Relaxed structures: BaSr5Mg2Ag4

In BaSr5Mg2Ag4, every Ba atom was replaced by Ca, La or Eu. Each began in the structure of BaSr5Mg2Ag4, and the atoms and the lattice relaxed within its symmetry.

BaSr5Mg2Ag4 (I4/mmm), relaxed in PBEsol (our DFT code):
{"group": "I4/mmm", "cell": {"a": 5.552, "c": 24.232}, "sites": [["Ag", "8g", 0, 0.5, 0.0839], ["Ba", "2b", 0, 0, 0.5], ["Mg", "4d", 0, 0.5, 0.25], ["Sr", "2a", 0, 0, 0], ["Sr", "4e", 0, 0, 0.1575], ["Sr", "4e", 0, 0, 0.3426]]}

BaSr5Mg2Ag4 (I4/mmm), relaxed in HISS (our DFT code):
{"group": "I4/mmm", "cell": {"a": 5.731, "c": 24.965}, "sites": [["Ag", "8g", 0, 0.5, 0.0851], ["Ba", "2b", 0, 0, 0.5], ["Mg", "4d", 0, 0.5, 0.25], ["Sr", "2a", 0, 0, 0], ["Sr", "4e", 0, 0, 0.1595], ["Sr", "4e", 0, 0, 0.3395]]}

BaSr5Mg2Ag4 (I4/mmm), relaxed in rev-vdW-DF2 (CP2K):
{"group": "I4/mmm", "cell": {"a": 5.633, "c": 24.691}, "sites": [["Ag", "8g", 0, 0.5, 0.084], ["Ba", "2b", 0, 0, 0.5], ["Mg", "4d", 0, 0.5, 0.25], ["Sr", "2a", 0, 0, 0], ["Sr", "4e", 0, 0, 0.1579], ["Sr", "4e", 0, 0, 0.3414]]}

Sr5CaMg2Ag4 (I4/mmm), relaxed in r2SCAN (our DFT code):
{"group": "I4/mmm", "cell": {"a": 5.511, "c": 24.616}, "sites": [["Ag", "8g", 0, 0.5, 0.0744], ["Ca", "2b", 0, 0, 0.5], ["Mg", "4d", 0, 0.5, 0.25], ["Sr", "2a", 0, 0, 0], ["Sr", "4e", 0, 0, 0.155], ["Sr", "4e", 0, 0, 0.3464]]}

Sr5CaMg2Ag4 (I4/mmm), relaxed in HSE06 (our DFT code):
{"group": "I4/mmm", "cell": {"a": 5.602, "c": 24.712}, "sites": [["Ag", "8g", 0, 0.5, 0.0759], ["Ca", "2b", 0, 0, 0.5], ["Mg", "4d", 0, 0.5, 0.25], ["Sr", "2a", 0, 0, 0], ["Sr", "4e", 0, 0, 0.1577], ["Sr", "4e", 0, 0, 0.3441]]}

Sr5CaMg2Ag4 (I4/mmm), relaxed in HISS (our DFT code):
{"group": "I4/mmm", "cell": {"a": 5.621, "c": 24.781}, "sites": [["Ag", "8g", 0, 0.5, 0.0762], ["Ca", "2b", 0, 0, 0.5], ["Mg", "4d", 0, 0.5, 0.25], ["Sr", "2a", 0, 0, 0], ["Sr", "4e", 0, 0, 0.158], ["Sr", "4e", 0, 0, 0.3438]]}

Sr5CaMg2Ag4 (I4/mmm), relaxed in rev-vdW-DF2 (CP2K):
{"group": "I4/mmm", "cell": {"a": 5.509, "c": 24.593}, "sites": [["Ag", "8g", 0, 0.5, 0.074], ["Ca", "2b", 0, 0, 0.5], ["Mg", "4d", 0, 0.5, 0.25], ["Sr", "2a", 0, 0, 0], ["Sr", "4e", 0, 0, 0.1554], ["Sr", "4e", 0, 0, 0.3463]]}

Sr5LaMg2Ag4 (I4/mmm), relaxed in r2SCAN (our DFT code):
{"group": "I4/mmm", "cell": {"a": 5.546, "c": 24.513}, "sites": [["Ag", "8g", 0, 0.5, 0.0744], ["La", "2b", 0, 0, 0.5], ["Mg", "4d", 0, 0.5, 0.25], ["Sr", "2a", 0, 0, 0], ["Sr", "4e", 0, 0, 0.1542], ["Sr", "4e", 0, 0, 0.3455]]}

Sr5LaMg2Ag4 (I4/mmm), relaxed in HSE06 (our DFT code):
{"group": "I4/mmm", "cell": {"a": 5.616, "c": 24.602}, "sites": [["Ag", "8g", 0, 0.5, 0.0746], ["La", "2b", 0, 0, 0.5], ["Mg", "4d", 0, 0.5, 0.25], ["Sr", "2a", 0, 0, 0], ["Sr", "4e", 0, 0, 0.1557], ["Sr", "4e", 0, 0, 0.3438]]}

Sr5LaMg2Ag4 (I4/mmm), relaxed in HISS (our DFT code):
{"group": "I4/mmm", "cell": {"a": 5.631, "c": 24.698}, "sites": [["Ag", "8g", 0, 0.5, 0.0748], ["La", "2b", 0, 0, 0.5], ["Mg", "4d", 0, 0.5, 0.25], ["Sr", "2a", 0, 0, 0], ["Sr", "4e", 0, 0, 0.1557], ["Sr", "4e", 0, 0, 0.3435]]}

Sr5EuMg2Ag4 (I4/mmm), spin-polarized, relaxed in r2SCAN (our DFT code):
{"group": "I4/mmm", "cell": {"a": 5.541, "c": 24.614}, "sites": [["Ag", "8g", 0, 0.5, 0.0762], ["Eu", "2b", 0, 0, 0.5], ["Mg", "4d", 0, 0.5, 0.25], ["Sr", "2a", 0, 0, 0], ["Sr", "4e", 0, 0, 0.1554], ["Sr", "4e", 0, 0, 0.3455]]}

Sr5EuMg2Ag4 (I4/mmm), spin-polarized, relaxed in HSE06 (our DFT code):
{"group": "I4/mmm", "cell": {"a": 5.64, "c": 24.785}, "sites": [["Ag", "8g", 0, 0.5, 0.0792], ["Eu", "2b", 0, 0, 0.5], ["Mg", "4d", 0, 0.5, 0.25], ["Sr", "2a", 0, 0, 0], ["Sr", "4e", 0, 0, 0.1582], ["Sr", "4e", 0, 0, 0.3425]]}

Sr5EuMg2Ag4 (I4/mmm), spin-polarized, relaxed in HISS (our DFT code):
{"group": "I4/mmm", "cell": {"a": 5.658, "c": 24.86}, "sites": [["Ag", "8g", 0, 0.5, 0.0794], ["Eu", "2b", 0, 0, 0.5], ["Mg", "4d", 0, 0.5, 0.25], ["Sr", "2a", 0, 0, 0], ["Sr", "4e", 0, 0, 0.1584], ["Sr", "4e", 0, 0, 0.3423]]}

Sr5CaMg2Ag4 (I4/mmm), held on the lattice of BaSr5Mg2Ag4, relaxed in PBEsol (our DFT code):
{"group": "I4/mmm", "cell": {"a": 5.552, "c": 24.233}, "sites": [["Ag", "8g", 0, 0.5, 0.074], ["Ca", "2b", 0, 0, 0.5], ["Mg", "4d", 0, 0.5, 0.25], ["Sr", "2a", 0, 0, 0], ["Sr", "4e", 0, 0, 0.1546], ["Sr", "4e", 0, 0, 0.3469]]}

Sr5CaMg2Ag4 (I4/mmm), held on the lattice of BaSr5Mg2Ag4, relaxed in r2SCAN (our DFT code):
{"group": "I4/mmm", "cell": {"a": 5.634, "c": 24.72}, "sites": [["Ag", "8g", 0, 0.5, 0.0741], ["Ca", "2b", 0, 0, 0.5], ["Mg", "4d", 0, 0.5, 0.25], ["Sr", "2a", 0, 0, 0], ["Sr", "4e", 0, 0, 0.1552], ["Sr", "4e", 0, 0, 0.3466]]}

Sr5CaMg2Ag4 (I4/mmm), held on the lattice of BaSr5Mg2Ag4, relaxed in HSE06 (our DFT code):
{"group": "I4/mmm", "cell": {"a": 5.714, "c": 24.879}, "sites": [["Ag", "8g", 0, 0.5, 0.0758], ["Ca", "2b", 0, 0, 0.5], ["Mg", "4d", 0, 0.5, 0.25], ["Sr", "2a", 0, 0, 0], ["Sr", "4e", 0, 0, 0.158], ["Sr", "4e", 0, 0, 0.3441]]}

Sr5CaMg2Ag4 (I4/mmm), held on the lattice of BaSr5Mg2Ag4, relaxed in HISS (our DFT code):
{"group": "I4/mmm", "cell": {"a": 5.731, "c": 24.957}, "sites": [["Ag", "8g", 0, 0.5, 0.0761], ["Ca", "2b", 0, 0, 0.5], ["Mg", "4d", 0, 0.5, 0.25], ["Sr", "2a", 0, 0, 0], ["Sr", "4e", 0, 0, 0.1583], ["Sr", "4e", 0, 0, 0.3438]]}
